Computed properties of BeAl2Rh3 (P-3m1)

This crystal was built from BeRh (Pm-3m) by replacing 66.7% of the Be by Al in an ordered pattern.

How was it computed?
We optimised the atoms and lattice with plane-wave PBEsol in VASP, keeping the symmetry. For comparison we relaxed it with the machine-learned potential PET-OMAD-S.

Computing times, on virtual CPUs of a shared Intel Xeon server
Method | k-points | One run
PBEsol (VASP) | 11×11×8 | 65 s on 1 CPU
LAK (VASP) | 11×11×8 | 3.3 min on 1 CPU
PET-OMAD-S | n/a | under 1 s on 1 CPU
One run is the wall time to compute the 6-atom cell from scratch, at fixed geometry with those k-points, plus any analysis of its bands, orbitals and charges, which differs between methods.

The thermal expansion is from quasi-harmonic theory to first order, for the perfect crystal. Against 85 measured crystals, PBEsol's mean coefficient was typically 8% off in insulators and 12% in metals, mostly too low, and one time in ten a quarter off or more. The phonons were computed in supercells, with k-meshes of their own and a smearing of 0.3 eV. The learned potential's expansion is only a rough guide: typically 10% off PBEsol's, and at times a third or more. A metal's electrons add a small part, which the learned potential leaves out. The heat capacity is that of harmonic phonons and any free electrons at the static lattice, with the work of expansion. Against 97 measured crystals, PBEsol's heat capacity was typically 1.5% off, and one time in ten 5% or more.

Where are the atoms?
The crystal is trigonal (P-3m1). Its primitive cell in extended XYZ format, in Å:
6
Lattice="2.9046 0 2.9046 0 2.9046 2.9046 -2.9138 -2.9138 2.9138" pbc="T T T"
Al -2.898 -2.898 2.898
Al -0.019 -0.019 2.923
Be -0.006 -0.006 5.815
Rh -1.447 -1.447 4.352
Rh 1.451 1.451 4.358
Rh -1.469 -1.469 1.469

What is known of its stability?
At 0 K, PBEsol finds no imaginary vibration at the zone centre. Its PBEsol energy of mixing from BeRh and AlRh in the Pm-3m structure is −22 meV/atom.

What does the calculation predict?
Property | PBEsol | PET-OMAD-S
Formation energy (eV/atom) | −0.956 | −0.952
Volume per atom (Å³) | 12.29 | 12.30
Mean linear thermal expansion coefficient at 300 K (10⁻⁶/K) | 8.39 | 9.38
Heat capacity at constant pressure at 300 K (J/(K·mol of atoms)) | 22.1 | 22.3

It has no band gap in PBEsol, and the states at the Fermi level are mainly Rh d.